Relaxed structures: FeCoNi2

In FeCoNi2, a fraction x of the Ni atoms was replaced by Pt. Every composition used one cell of 8 atoms with 4 of these sites, and the atoms and the lattice relaxed.

FeCoPt2 (P4mm), spin-polarized, relaxed in PBEsol (VASP):
{"group": "P4mm", "cell": {"a": 2.684, "c": 7.281}, "sites": [["Co", "1a", 0, 0, 0.0147], ["Fe", "1b", 0.5, 0.5, 0.2322], ["Pt", "1a", 0, 0, 0.482], ["Pt", "1b", 0.5, 0.5, 0.7711]]}
